Relaxed structures: ZnS

Shear strain was applied to ZnS between [1-100] and [11-20]. The strain is the decrease of the right angle between them, in hundredths of a radian. Only the atoms relaxed in the strained cells.

ZnS (P63mc), relaxed in r2SCAN+D3(BJ) (GPAW):
{"group": "P6_3mc", "cell": {"a": 3.778, "c": 6.204}, "sites": [["S", "2b", "1/3", "2/3", 0.3744], ["Zn", "2b", "1/3", "2/3", 0.0004]]}

ZnS (P63mc), +1.2% shear strain between [1-100] and [11-20], relaxed in HSE06 (VASP):
{"group": "P2_1", "cell": {"a": 3.814, "b": 6.28, "c": 3.834, "beta": 119.48}, "sites": [["S", "2a", 0.3332, 0.6252, 0.6692], ["Zn", "2a", 0.3335, 0, 0.6669]]}

ZnS (P63mc), +1.2% shear strain between [1-100] and [11-20], relaxed in PBEsol (VASP):
{"group": "P2_1", "cell": {"a": 3.764, "b": 6.211, "c": 3.784, "beta": 119.48}, "sites": [["S", "2a", 0.3332, 0.6255, 0.6692], ["Zn", "2a", 0.3334, 0.9997, 0.6669]]}

ZnS (P63mc), +1.2% shear strain between [1-100] and [11-20], relaxed in r2SCAN (VASP):
{"group": "P2_1", "cell": {"a": 3.785, "b": 6.245, "c": 3.805, "beta": 119.48}, "sites": [["S", "2a", 0.334, 0.6256, 0.6684], ["Zn", "2a", 0.3324, 0.9996, 0.668]]}

ZnS (P63mc), +2.4% shear strain between [1-100] and [11-20], relaxed in HSE06 (VASP):
{"group": "P2_1", "cell": {"a": 3.794, "b": 6.28, "c": 3.834, "beta": 118.97}, "sites": [["S", "2a", 0.3331, 0.6252, 0.6717], ["Zn", "2a", 0.3335, 0, 0.6671]]}

ZnS (P63mc), +2.4% shear strain between [1-100] and [11-20], relaxed in PBEsol (VASP):
{"group": "P2_1", "cell": {"a": 3.744, "b": 6.211, "c": 3.784, "beta": 118.97}, "sites": [["S", "2a", 0.3329, 0.6256, 0.672], ["Zn", "2a", 0.3337, 0.9996, 0.667]]}

ZnS (P63mc), +2.4% shear strain between [1-100] and [11-20], relaxed in r2SCAN (VASP):
{"group": "P2_1", "cell": {"a": 3.765, "b": 6.245, "c": 3.805, "beta": 118.97}, "sites": [["S", "2a", 0.3348, 0.6256, 0.6711], ["Zn", "2a", 0.3313, 0.9996, 0.668]]}

ZnS (P63mc), +2.4% shear strain between [1-100] and [11-20], relaxed in LDA (GPAW):
{"group": "P2_1", "cell": {"a": 3.691, "b": 6.13, "c": 3.73, "beta": 118.97}, "sites": [["S", "2a", 0.3331, 0.6257, 0.6722], ["Zn", "2a", 0.3335, 0.9995, 0.6668]]}

ZnS (P63mc), +2.4% shear strain between [1-100] and [11-20], relaxed in r2SCAN+D3(BJ) (GPAW):
{"group": "P2_1", "cell": {"a": 3.739, "b": 6.204, "c": 3.778, "beta": 118.97}, "sites": [["S", "2a", 0.3331, 0.6256, 0.6723], ["Zn", "2a", 0.3335, 0.9996, 0.6667]]}

ZnS (P63mc), +3.6% shear strain between [1-100] and [11-20], relaxed in HSE06 (VASP):
{"group": "P2_1", "cell": {"a": 3.774, "b": 6.28, "c": 3.835, "beta": 118.44}, "sites": [["S", "2a", 0.333, 0.6252, 0.6742], ["Zn", "2a", 0.3335, 0, 0.6671]]}

ZnS (P63mc), +3.6% shear strain between [1-100] and [11-20], relaxed in PBEsol (VASP):
{"group": "P2_1", "cell": {"a": 3.725, "b": 6.211, "c": 3.784, "beta": 118.44}, "sites": [["S", "2a", 0.3325, 0.6256, 0.6746], ["Zn", "2a", 0.334, 0.9996, 0.6671]]}

ZnS (P63mc), +3.6% shear strain between [1-100] and [11-20], relaxed in r2SCAN (VASP):
{"group": "P2_1", "cell": {"a": 3.746, "b": 6.245, "c": 3.805, "beta": 118.44}, "sites": [["S", "2a", 0.3344, 0.6256, 0.674], ["Zn", "2a", 0.3316, 0.9996, 0.6677]]}

ZnS (P63mc), +3.6% shear strain between [1-100] and [11-20], relaxed in LDA (GPAW):
{"group": "P2_1", "cell": {"a": 3.672, "b": 6.13, "c": 3.731, "beta": 118.44}, "sites": [["S", "2a", 0.3328, 0.6257, 0.6748], ["Zn", "2a", 0.3336, 0.9995, 0.6669]]}

ZnS (P63mc), +3.6% shear strain between [1-100] and [11-20], relaxed in r2SCAN+D3(BJ) (GPAW):
{"group": "P2_1", "cell": {"a": 3.719, "b": 6.204, "c": 3.779, "beta": 118.44}, "sites": [["S", "2a", 0.3328, 0.6256, 0.675], ["Zn", "2a", 0.3335, 0.9996, 0.6667]]}
